Crystal record: YTiB4 (Pmma)

YTiB4 was built from YB2 (P6/mmm) by making a 2 + 2 superlattice of Y and Ti (10-10) planes.

Structure relaxed by r2SCAN in our DFT code. Relaxed separately: PBEsol (our DFT code).

Computing times, on virtual CPUs of a shared Intel Xeon server
Method | k-points | One run
r2SCAN (our DFT code) | 11×9×3 | 2.4 min on 1 CPU
PBEsol (our DFT code) | 11×9×3 | 82 s on 1 CPU
MS2 (GPAW) | 11×9×3 | not given
MS0 (VASP) | 11×9×3 | not given
HSEsol (our DFT code) | 10×9×3 | 2.2 min on 4 CPUs
PBEsol+DMFT (w2dynamics) | 12×10×4 | not given
One run is the wall time to compute the 12-atom cell from scratch, at fixed geometry with those k-points, plus any analysis of its bands, orbitals and charges, which differs between methods. DMFT's k-points and times are for primitive cells, which can have fewer atoms, and one run covers its bands and all the iterations of its loop.

The resistivity is only the part that phonons cause in a perfect, ordered crystal, by the Boltzmann equation with harmonic phonons and no thermal expansion. In tests, half of 74 compounds measured 1.1 to 2 times r2SCAN's value, or 1.2 to 2.1 times PBEsol's, in part from their defects. A quarter measured more, carbides often several times as much, and a few about a third less than was computed. The mean over directions is the inverse of the mean conductivity, and is near a polycrystal's value.

Formation energy (eV/atom): r2SCAN gives −0.760, PBEsol gives −0.762
Volume per atom (Å³): r2SCAN gives 10.37, PBEsol gives 10.13
Resistivity from phonons at 300 K (mean over directions), in μΩ cm: r2SCAN gives 22.1, PBEsol gives 19.0
Bulk modulus (GPa): PBEsol gives 206

It has no band gap in r2SCAN, and the states at the Fermi level are mainly Ti d, Y d and B p. It has none in HSEsol either. Dynamical mean-field theory (PBEsol+DMFT in w2dynamics; U = 3.7 eV and J = 0.57 eV on Ti d) describes the paramagnet at 600 K. Such results depend on U and J. The paramagnet is a Fermi liquid. It has a mass enhancement of 1.1 and no large unscreened d moment.

At 0 K, r2SCAN finds no imaginary vibration in a supercell of 384 atoms.

The crystal is orthorhombic (Pmma). Its primitive cell in extended XYZ format, in Å:
12
Lattice="3.1477 0 0 0 3.5599 0 0 0 11.109" pbc="T T T"
B 1.574 1.78 0.955
B 1.574 1.78 6.512
B 0 1.78 3.557
B 0 1.78 9.469
B 0 1.78 1.822
B 0 1.78 7.374
B 1.574 1.78 4.417
B 1.574 1.78 10.329
Ti 0 0 0.115
Ti 1.574 0 2.662
Y 0 0 5.441
Y 1.574 0 8.446